Relaxed structures: Sn3Ge3As8

A uniaxial stress strained Sn3Ge3As8 along [0001]. Positive strain is tensile. Indices refer to the conventional cell of the ordered crystal (R3). The atoms and the rest of the lattice relaxed, so that the only stress is the imposed one.

Sn3Ge3As8 (R3), -1% uniaxial strain along [0001], relaxed in PBE:
{"group": "R3", "cell": {"a": 12.73, "c": 7.775}, "sites": [["As", "3a", 0, 0, 0.0423], ["As", "3a", 0, 0, 0.5207], ["As", "9b", 0.0132, 0.5153, 0.9701], ["As", "9b", 0.0156, 0.4866, 0.5107], ["Ge", "9b", 0.1661, 0.462, 0.0793], ["Sn", "9b", 0.1711, 0.7202, 0.5856]]}

Sn3Ge3As8 (R3), -2% uniaxial strain along [0001], relaxed in PBE:
{"group": "R3", "cell": {"a": 12.765, "c": 7.697}, "sites": [["As", "3a", 0, 0, 0.0427], ["As", "3a", 0, 0, 0.5216], ["As", "9b", 0.0129, 0.5154, 0.9704], ["As", "9b", 0.0141, 0.4846, 0.5085], ["Ge", "9b", 0.1656, 0.4625, 0.0804], ["Sn", "9b", 0.1692, 0.7167, 0.5859]]}

Sn3Ge3As8 (R3), -3% uniaxial strain along [0001], relaxed in PBE:
{"group": "R3", "cell": {"a": 12.814, "c": 7.618}, "sites": [["As", "3a", 0, 0, 0.0427], ["As", "3a", 0, 0, 0.5207], ["As", "9b", 0.0116, 0.4817, 0.5059], ["As", "9b", 0.0118, 0.5155, 0.9709], ["Ge", "9b", 0.1641, 0.4628, 0.0818], ["Sn", "9b", 0.1662, 0.712, 0.587]]}

Sn3Ge3As8 (R3), -3% uniaxial strain along [0001], other dimensions held, relaxed in PBE:
{"group": "R3", "cell": {"a": 12.696, "c": 7.618}, "sites": [["As", "3a", 0, 0, 0.046], ["As", "3a", 0, 0, 0.5248], ["As", "9b", 0.0138, 0.5173, 0.9695], ["As", "9b", 0.0145, 0.483, 0.5069], ["Ge", "9b", 0.1655, 0.4627, 0.0809], ["Sn", "9b", 0.1686, 0.7156, 0.5858]]}
